Relaxed structures: Sr3MgAl8

In Sr3MgAl8, one Al atom in 32 (site 2 of 4) was replaced by Sn or Tl. All runs used one cell of 48 atoms, in which the atoms and the lattice relaxed.

Sr3MgAl8 (R3m), relaxed in r2SCAN:
{"group": "R3m", "cell": {"a": 5.752, "c": 27.996}, "sites": [["Al", "3a", 0, 0, 0.3148], ["Al", "3a", 0, 0, 0.8131], ["Al", "9b", 0.0006, 0.5003, 0.0619], ["Al", "9b", 0.1671, 0.3341, 0.8992], ["Mg", "3a", 0, 0, 0.6289], ["Sr", "3a", 0, 0, 0.0003], ["Sr", "3a", 0, 0, 0.126], ["Sr", "3a", 0, 0, 0.5037]]}

Sr3MgAl8 (R3m), relaxed in PBEsol:
{"group": "R3m", "cell": {"a": 5.713, "c": 27.852}, "sites": [["Al", "3a", 0, 0, 0.1867], ["Al", "3a", 0, 0, 0.6853], ["Al", "9b", 0.0004, 0.5002, 0.4343], ["Al", "9b", 0.1669, 0.3338, 0.2711], ["Mg", "3a", 0, 0, 0.3716], ["Sr", "3a", 0, 0, 0.4964], ["Sr", "3a", 0, 0, 0.8739], ["Sr", "3a", 0, 0, 0.9998]]}

Sr3MgAl8 (R3m), relaxed in HISS:
{"group": "R3m", "cell": {"a": 5.761, "c": 27.937}, "sites": [["Al", "3a", 0, 0, 0.1873], ["Al", "3a", 0, 0, 0.6849], ["Al", "9b", 0.0011, 0.5006, 0.4343], ["Al", "9b", 0.1673, 0.3346, 0.2714], ["Mg", "3a", 0, 0, 0.3707], ["Sr", "3a", 0, 0, 0.4963], ["Sr", "3a", 0, 0, 0.8742], ["Sr", "3a", 0, 0, 0.9996]]}

Sr3MgAl8 (R3m), relaxed in HSE06:
{"group": "R3m", "cell": {"a": 5.773, "c": 27.991}, "sites": [["Al", "3a", 0, 0, 0.315], ["Al", "3a", 0, 0, 0.8128], ["Al", "9b", 0.001, 0.5005, 0.0619], ["Al", "9b", 0.1673, 0.3347, 0.8991], ["Mg", "3a", 0, 0, 0.6293], ["Sr", "3a", 0, 0, 0.0003], ["Sr", "3a", 0, 0, 0.1258], ["Sr", "3a", 0, 0, 0.5039]]}

Sn substituting for Al (site 2 of 4) in Sr3MgAl8 (R3m), 1 in 32, relaxed in r2SCAN:
{"group": "R3m", "cell": {"a": 11.416, "c": 28.678}, "sites": [["Al", "3a", 0, 0, 0.3146], ["Al", "9b", 0.0834, 0.1667, 0.2328], ["Al", "9b", 0.0837, 0.1673, 0.7251], ["Al", "9b", 0.1664, 0.0832, 0.3953], ["Al", "9b", 0.1667, 0.3334, 0.1468], ["Al", "9b", 0.1668, 0.3336, 0.6481], ["Al", "9b", 0.1678, 0.0839, 0.9037], ["Al", "18c", 0.0005, 0.2505, 0.5661], ["Al", "18c", 0.0828, 0.4155, 0.7292], ["Mg", "3a", 0, 0, 0.6262], ["Mg", "9b", 0.0028, 0.5014, 0.6261], ["Sn", "3a", 0, 0, 0.8141], ["Sr", "3a", 0, 0, 0.0024], ["Sr", "3a", 0, 0, 0.1271], ["Sr", "3a", 0, 0, 0.5028], ["Sr", "9b", 0.0006, 0.5003, 0.503], ["Sr", "9b", 0.0012, 0.5006, 0.9996], ["Sr", "9b", 0.167, 0.3341, 0.4599]]}

Sn substituting for Al (site 2 of 4) in Sr3MgAl8 (R3m), 1 in 32, relaxed in PBEsol:
{"group": "R3m", "cell": {"a": 11.361, "c": 28.396}, "sites": [["Al", "3a", 0, 0, 0.3146], ["Al", "9b", 0.0834, 0.1668, 0.2325], ["Al", "9b", 0.0836, 0.1671, 0.7256], ["Al", "9b", 0.1665, 0.0833, 0.3955], ["Al", "9b", 0.1667, 0.3335, 0.1468], ["Al", "9b", 0.1668, 0.3336, 0.648], ["Al", "9b", 0.1677, 0.0838, 0.903], ["Al", "18c", 0.0004, 0.2504, 0.5658], ["Al", "18c", 0.0828, 0.4156, 0.7294], ["Mg", "3a", 0, 0, 0.6264], ["Mg", "9b", 0.0022, 0.5011, 0.6268], ["Sn", "3a", 0, 0, 0.814], ["Sr", "3a", 0, 0, 0.0021], ["Sr", "3a", 0, 0, 0.1268], ["Sr", "3a", 0, 0, 0.5029], ["Sr", "9b", 0.0005, 0.5002, 0.5032], ["Sr", "9b", 0.0009, 0.5005, 0.9996], ["Sr", "9b", 0.167, 0.334, 0.4599]]}

Sn substituting for Al (site 2 of 4) in Sr3MgAl8 (R3m), 1 in 32, relaxed in HISS:
{"group": "R3m", "cell": {"a": 11.399, "c": 28.782}, "sites": [["Al", "3a", 0, 0, 0.3148], ["Al", "9b", 0.0835, 0.1669, 0.2328], ["Al", "9b", 0.0837, 0.1673, 0.7252], ["Al", "9b", 0.1664, 0.0832, 0.3955], ["Al", "9b", 0.1667, 0.3334, 0.1466], ["Al", "9b", 0.1667, 0.3335, 0.6483], ["Al", "9b", 0.1677, 0.0839, 0.9036], ["Al", "18c", 0.0004, 0.2507, 0.566], ["Al", "18c", 0.0829, 0.4154, 0.7294], ["Mg", "3a", 0, 0, 0.6261], ["Mg", "9b", 0.0022, 0.5011, 0.6259], ["Sn", "3a", 0, 0, 0.8141], ["Sr", "3a", 0, 0, 0.0024], ["Sr", "3a", 0, 0, 0.1273], ["Sr", "3a", 0, 0, 0.5026], ["Sr", "9b", 0.0007, 0.5004, 0.5027], ["Sr", "9b", 0.001, 0.5005, 0.9996], ["Sr", "9b", 0.1671, 0.3342, 0.46]]}

Sn substituting for Al (site 2 of 4) in Sr3MgAl8 (R3m), 1 in 32, relaxed in HSE06:
{"group": "R3m", "cell": {"a": 11.423, "c": 28.839}, "sites": [["Al", "3a", 0, 0, 0.3147], ["Al", "9b", 0.0834, 0.1669, 0.2329], ["Al", "9b", 0.0836, 0.1673, 0.7251], ["Al", "9b", 0.1665, 0.0833, 0.3954], ["Al", "9b", 0.1667, 0.3334, 0.1467], ["Al", "9b", 0.1667, 0.3335, 0.6482], ["Al", "9b", 0.1677, 0.0839, 0.9037], ["Al", "18c", 0.0005, 0.2506, 0.5661], ["Al", "18c", 0.0829, 0.4155, 0.7293], ["Mg", "3a", 0, 0, 0.6261], ["Mg", "9b", 0.0023, 0.5012, 0.6259], ["Sn", "3a", 0, 0, 0.814], ["Sr", "3a", 0, 0, 0.0023], ["Sr", "3a", 0, 0, 0.1272], ["Sr", "3a", 0, 0, 0.5028], ["Sr", "9b", 0.0006, 0.5003, 0.503], ["Sr", "9b", 0.0011, 0.5005, 0.9995], ["Sr", "9b", 0.167, 0.334, 0.4599]]}

Tl substituting for Al (site 2 of 4) in Sr3MgAl8 (R3m), 1 in 32, relaxed in r2SCAN:
{"group": "R3m", "cell": {"a": 11.483, "c": 28.375}, "sites": [["Al", "3a", 0, 0, 0.1856], ["Al", "9b", 0.001, 0.5005, 0.185], ["Al", "9b", 0.0832, 0.1664, 0.1051], ["Al", "9b", 0.0851, 0.1702, 0.5964], ["Al", "9b", 0.1666, 0.0833, 0.2675], ["Al", "9b", 0.1667, 0.3334, 0.0201], ["Al", "9b", 0.1684, 0.0842, 0.7748], ["Al", "18c", 0.0003, 0.2504, 0.4376], ["Al", "18c", 0.085, 0.4181, 0.6012], ["Mg", "3a", 0, 0, 0.874], ["Mg", "9b", 0.1678, 0.3356, 0.2049], ["Sr", "3a", 0, 0, 0.3734], ["Sr", "3a", 0, 0, 0.4979], ["Sr", "3a", 0, 0, 0.9976], ["Sr", "9b", 0.0007, 0.5004, 0.996], ["Sr", "9b", 0.1671, 0.3341, 0.8337], ["Sr", "9b", 0.1671, 0.3343, 0.7073], ["Tl", "3a", 0, 0, 0.6859]]}

Tl substituting for Al (site 2 of 4) in Sr3MgAl8 (R3m), 1 in 32, relaxed in PBEsol:
{"group": "R3m", "cell": {"a": 11.417, "c": 28.151}, "sites": [["Al", "3a", 0, 0, 0.6856], ["Al", "9b", 0.0007, 0.5003, 0.6852], ["Al", "9b", 0.0833, 0.1665, 0.6048], ["Al", "9b", 0.0848, 0.1695, 0.0971], ["Al", "9b", 0.1667, 0.0833, 0.7676], ["Al", "9b", 0.1667, 0.3334, 0.52], ["Al", "9b", 0.1683, 0.0841, 0.2743], ["Al", "18c", 0.0002, 0.2504, 0.9374], ["Al", "18c", 0.0845, 0.4177, 0.1013], ["Mg", "3a", 0, 0, 0.3737], ["Mg", "9b", 0.1673, 0.3346, 0.7051], ["Sr", "3a", 0, 0, 0.4972], ["Sr", "3a", 0, 0, 0.8736], ["Sr", "3a", 0, 0, 0.9982], ["Sr", "9b", 0.0011, 0.5006, 0.4961], ["Sr", "9b", 0.167, 0.334, 0.3337], ["Sr", "9b", 0.1673, 0.3346, 0.2073], ["Tl", "3a", 0, 0, 0.1861]]}

Tl substituting for Al (site 2 of 4) in Sr3MgAl8 (R3m), 1 in 32, relaxed in HISS:
{"group": "R3m", "cell": {"a": 11.474, "c": 28.448}, "sites": [["Al", "3a", 0, 0, 0.6856], ["Al", "9b", 0.0015, 0.5008, 0.6848], ["Al", "9b", 0.0831, 0.1661, 0.6051], ["Al", "9b", 0.0849, 0.1698, 0.0961], ["Al", "9b", 0.1667, 0.3334, 0.5204], ["Al", "9b", 0.1667, 0.0834, 0.7675], ["Al", "9b", 0.1682, 0.0841, 0.2746], ["Al", "18c", 0.0007, 0.2505, 0.9374], ["Al", "18c", 0.0857, 0.4186, 0.1014], ["Mg", "3a", 0, 0, 0.3745], ["Mg", "9b", 0.1681, 0.3362, 0.7048], ["Sr", "3a", 0, 0, 0.4981], ["Sr", "3a", 0, 0, 0.8732], ["Sr", "3a", 0, 0, 0.9977], ["Sr", "9b", 0.0009, 0.5004, 0.4962], ["Sr", "9b", 0.1669, 0.3338, 0.3338], ["Sr", "9b", 0.1672, 0.3343, 0.2072], ["Tl", "3a", 0, 0, 0.1859]]}

Tl substituting for Al (site 2 of 4) in Sr3MgAl8 (R3m), 1 in 32, relaxed in HSE06:
{"group": "R3m", "cell": {"a": 11.502, "c": 28.482}, "sites": [["Al", "3a", 0, 0, 0.1857], ["Al", "9b", 0.0013, 0.5006, 0.1849], ["Al", "9b", 0.0832, 0.1663, 0.1052], ["Al", "9b", 0.085, 0.1701, 0.5961], ["Al", "9b", 0.1666, 0.0833, 0.2674], ["Al", "9b", 0.1667, 0.3335, 0.0204], ["Al", "9b", 0.1682, 0.0841, 0.7748], ["Al", "18c", 0.0005, 0.2504, 0.4375], ["Al", "18c", 0.0858, 0.4187, 0.6013], ["Mg", "3a", 0, 0, 0.8744], ["Mg", "9b", 0.168, 0.336, 0.2047], ["Sr", "3a", 0, 0, 0.3733], ["Sr", "3a", 0, 0, 0.4979], ["Sr", "3a", 0, 0, 0.9979], ["Sr", "9b", 0.0009, 0.5005, 0.9959], ["Sr", "9b", 0.1669, 0.3338, 0.8339], ["Sr", "9b", 0.1672, 0.3344, 0.7073], ["Tl", "3a", 0, 0, 0.6859]]}
